Trigonal Ga3In2PAs4 from first principles

Ga3In2PAs4 was modelled from Ga3Al2PAs4 (R3m; itself made from GaAs by substitution) by replacing Al by In.

How was it computed?
We optimised the atoms and lattice with plane-wave PBE in VASP, keeping the symmetry. For comparison we relaxed it with the machine-learned potential PET-OMat-S.

Computing times, on virtual CPUs of a shared server
Method | k-points | One run
PBE (VASP) | 10×10×10 | 3.5 min on 8 CPUs
PET-OMat-S | n/a | under 1 s on 1 CPU
One run is the wall time to compute the 10-atom cell from scratch, at fixed geometry with those k-points, plus any analysis of its bands, orbitals and charges, which differs between methods.

The formation energy's elemental references include orthorhombic P.

What does the calculation predict?
Formation energy (eV/atom): PBE gives −0.272, PET-OMat-S gives −0.261
Volume per atom (Å³): PBE gives 25.48, PET-OMat-S gives 25.55
Bulk modulus (GPa): PET-OMat-S gives 55

It has no band gap in PBE.

What is known of its stability?
At 0 K, PET-OMat-S finds no imaginary vibration in a supercell of 40 atoms.

Where are the atoms?
The crystal is trigonal, R3m (No. 160, hexagonal axes), with a = 4.154 Å, c = 51.139 Å. Its sites are In 3a (0, 0, 0.9975), 3a (0, 0, 0.8004); P 3a (0, 0, 0.9470); Ga 3a (0, 0, 0.5998), 3a (0, 0, 0.2022), 3a (0, 0, 0.3993); As 3a (0, 0, 0.5511), 3a (0, 0, 0.1537), 3a (0, 0, 0.7482), 3a (0, 0, 0.3508).